Relaxed structures: LaTeSe2O

In LaTeSe2O, every La atom was replaced by Nd or Gd. Each began in the structure of LaTeSe2O, and the atoms and the lattice relaxed within its symmetry.

LaTeSe2O (P4/nmm), relaxed in PBEsol (our DFT code):
{"group": "P4/nmm", "origin": 2, "cell": {"a": 4.104, "c": 13.726}, "sites": [["La", "2c", 0.25, 0.25, 0.9117], ["O", "2a", 0.25, 0.75, 0], ["Se", "2c", 0.25, 0.25, 0.1937], ["Se", "2c", 0.25, 0.25, 0.6096], ["Te", "2c", 0.25, 0.25, 0.3802]]}

LaTeSe2O (P4/nmm), relaxed in LDA+U (VASP):
{"group": "P4/nmm", "origin": 2, "cell": {"a": 4.08, "c": 13.597}, "sites": [["La", "2c", 0.25, 0.25, 0.9114], ["O", "2a", 0.25, 0.75, 0], ["Se", "2c", 0.25, 0.25, 0.1925], ["Se", "2c", 0.25, 0.25, 0.6102], ["Te", "2c", 0.25, 0.25, 0.3804]]}

LaTeSe2O (P4/nmm), relaxed in N12 (VASP):
{"group": "P4/nmm", "origin": 2, "cell": {"a": 4.105, "c": 13.814}, "sites": [["La", "2c", 0.25, 0.25, 0.9128], ["O", "2a", 0.25, 0.75, 0], ["Se", "2c", 0.25, 0.25, 0.1938], ["Se", "2c", 0.25, 0.25, 0.6111], ["Te", "2c", 0.25, 0.25, 0.3771]]}

LaTeSe2O (P4/nmm), relaxed in HSE06 (our DFT code):
{"group": "P4/nmm", "origin": 2, "cell": {"a": 4.122, "c": 13.977}, "sites": [["La", "2c", 0.25, 0.25, 0.913], ["O", "2a", 0.25, 0.75, 0], ["Se", "2c", 0.25, 0.25, 0.1951], ["Se", "2c", 0.25, 0.25, 0.6123], ["Te", "2c", 0.25, 0.25, 0.3762]]}

NdTeSe2O (P4/nmm), spin-polarized, relaxed in N12 (VASP):
{"group": "P4/nmm", "origin": 2, "cell": {"a": 4.059, "c": 13.726}, "sites": [["Nd", "2c", 0.25, 0.25, 0.9162], ["O", "2a", 0.25, 0.75, 0], ["Se", "2c", 0.25, 0.25, 0.1897], ["Se", "2c", 0.25, 0.25, 0.6134], ["Te", "2c", 0.25, 0.25, 0.3735]]}

NdTeSe2O (P4/nmm), spin-polarized, relaxed in r2SCAN (our DFT code):
{"group": "P4/nmm", "origin": 2, "cell": {"a": 4.089, "c": 13.988}, "sites": [["Nd", "2c", 0.25, 0.25, 0.9166], ["O", "2a", 0.25, 0.75, 0], ["Se", "2c", 0.25, 0.25, 0.1911], ["Se", "2c", 0.25, 0.25, 0.6131], ["Te", "2c", 0.25, 0.25, 0.3726]]}

NdTeSe2O (P4/nmm), spin-polarized, relaxed in HSE06 (our DFT code):
{"group": "P4/nmm", "origin": 2, "cell": {"a": 4.074, "c": 13.878}, "sites": [["Nd", "2c", 0.25, 0.25, 0.9174], ["O", "2a", 0.25, 0.75, 0], ["Se", "2c", 0.25, 0.25, 0.1907], ["Se", "2c", 0.25, 0.25, 0.6142], ["Te", "2c", 0.25, 0.25, 0.3728]]}

GdTeSe2O (P4/nmm), spin-polarized, relaxed in LDA+U (VASP):
{"group": "P4/nmm", "origin": 2, "cell": {"a": 3.994, "c": 13.482}, "sites": [["Gd", "2c", 0.25, 0.25, 0.9175], ["O", "2a", 0.25, 0.75, 0], ["Se", "2c", 0.25, 0.25, 0.1876], ["Se", "2c", 0.25, 0.25, 0.6113], ["Te", "2c", 0.25, 0.25, 0.3778]]}

GdTeSe2O (P4/nmm), spin-polarized, relaxed in r2SCAN (our DFT code):
{"group": "P4/nmm", "origin": 2, "cell": {"a": 4.05, "c": 13.804}, "sites": [["Gd", "2c", 0.25, 0.25, 0.9188], ["O", "2a", 0.25, 0.75, 0], ["Se", "2c", 0.25, 0.25, 0.1887], ["Se", "2c", 0.25, 0.25, 0.6136], ["Te", "2c", 0.25, 0.25, 0.374]]}

GdTeSe2O (P4/nmm), spin-polarized, relaxed in HSE06 (our DFT code):
{"group": "P4/nmm", "origin": 2, "cell": {"a": 4.034, "c": 13.823}, "sites": [["Gd", "2c", 0.25, 0.25, 0.9189], ["O", "2a", 0.25, 0.75, 0], ["Se", "2c", 0.25, 0.25, 0.1899], ["Se", "2c", 0.25, 0.25, 0.6139], ["Te", "2c", 0.25, 0.25, 0.3736]]}

GdTeSe2O (P4/nmm), held on the lattice of LaTeSe2O, spin-polarized, relaxed in PBEsol (our DFT code):
{"group": "P4/nmm", "origin": 2, "cell": {"a": 4.104, "c": 13.726}, "sites": [["Gd", "2c", 0.25, 0.25, 0.9211], ["O", "2a", 0.25, 0.75, 0], ["Se", "2c", 0.25, 0.25, 0.1875], ["Se", "2c", 0.25, 0.25, 0.6107], ["Te", "2c", 0.25, 0.25, 0.3758]]}

GdTeSe2O (P4/nmm), held on the lattice of LaTeSe2O, spin-polarized, relaxed in r2SCAN (our DFT code):
{"group": "P4/nmm", "origin": 2, "cell": {"a": 4.147, "c": 13.945}, "sites": [["Gd", "2c", 0.25, 0.25, 0.9219], ["O", "2a", 0.25, 0.75, 0], ["Se", "2c", 0.25, 0.25, 0.1869], ["Se", "2c", 0.25, 0.25, 0.6157], ["Te", "2c", 0.25, 0.25, 0.3707]]}

GdTeSe2O (P4/nmm), held on the lattice of LaTeSe2O, spin-polarized, relaxed in HSE06 (our DFT code):
{"group": "P4/nmm", "origin": 2, "cell": {"a": 4.122, "c": 13.977}, "sites": [["Gd", "2c", 0.25, 0.25, 0.9217], ["O", "2a", 0.25, 0.75, 0], ["Se", "2c", 0.25, 0.25, 0.1878], ["Se", "2c", 0.25, 0.25, 0.6171], ["Te", "2c", 0.25, 0.25, 0.3697]]}
